Relaxed structures: ZnAl2S4

In ZnAl2S4, every Zn atom was replaced by Mg, Ca or Cd. Each began in the structure of ZnAl2S4, and the atoms and the lattice relaxed within its symmetry.

ZnAl2S4 (Fd-3m), relaxed in WC (GPAW):
{"group": "Fd-3m", "origin": 2, "cell": {"a": 9.982}, "sites": [["Al", "16c", 0, 0, 0], ["S", "32e", 0.009, 0.009, 0.241], ["Zn", "8b", 0.125, 0.125, 0.625]]}

ZnAl2S4 (Fd-3m), relaxed in vdW-DF-cx (SIESTA):
{"group": "Fd-3m", "origin": 2, "cell": {"a": 10.059}, "sites": [["Al", "16c", 0, 0, 0], ["S", "32e", 0.009, 0.009, 0.241], ["Zn", "8b", 0.125, 0.125, 0.625]]}

MgAl2S4 (Fd-3m), relaxed in WC (GPAW):
{"group": "Fd-3m", "origin": 2, "cell": {"a": 10.163}, "sites": [["Al", "16c", 0, 0, 0], ["Mg", "8b", 0.125, 0.125, 0.625], ["S", "32e", 0.0119, 0.0119, 0.2381]]}

CaAl2S4 (Fd-3m), relaxed in PBEsol (VASP):
{"group": "Fd-3m", "origin": 2, "cell": {"a": 10.504}, "sites": [["Al", "16c", 0, 0, 0], ["Ca", "8b", 0.125, 0.125, 0.625], ["S", "32e", 0.0175, 0.0175, 0.2325]]}

CaAl2S4 (Fd-3m), relaxed in WC (GPAW):
{"group": "Fd-3m", "origin": 2, "cell": {"a": 10.516}, "sites": [["Al", "16c", 0, 0, 0], ["Ca", "8b", 0.125, 0.125, 0.625], ["S", "32e", 0.0174, 0.0174, 0.2326]]}

CaAl2S4 (Fd-3m), relaxed in r2SCAN (GPAW):
{"group": "Fd-3m", "origin": 2, "cell": {"a": 10.567}, "sites": [["Al", "16c", 0, 0, 0], ["Ca", "8b", 0.125, 0.125, 0.625], ["S", "32e", 0.0176, 0.0176, 0.2324]]}

CaAl2S4 (Fd-3m), relaxed in vdW-DF-cx (SIESTA):
{"group": "Fd-3m", "origin": 2, "cell": {"a": 10.584}, "sites": [["Al", "16c", 0, 0, 0], ["Ca", "8b", 0.125, 0.125, 0.625], ["S", "32e", 0.017, 0.017, 0.233]]}

CdAl2S4 (Fd-3m), relaxed in WC (GPAW):
{"group": "Fd-3m", "origin": 2, "cell": {"a": 10.253}, "sites": [["Al", "16c", 0, 0, 0], ["Cd", "8b", 0.125, 0.125, 0.625], ["S", "32e", 0.014, 0.014, 0.236]]}

CdAl2S4 (Fd-3m), held on the lattice of ZnAl2S4, relaxed in WC (GPAW):
{"group": "Fd-3m", "origin": 2, "cell": {"a": 9.982}, "sites": [["Al", "16c", 0, 0, 0], ["Cd", "8b", 0.125, 0.125, 0.625], ["S", "32e", 0.0134, 0.0134, 0.2366]]}
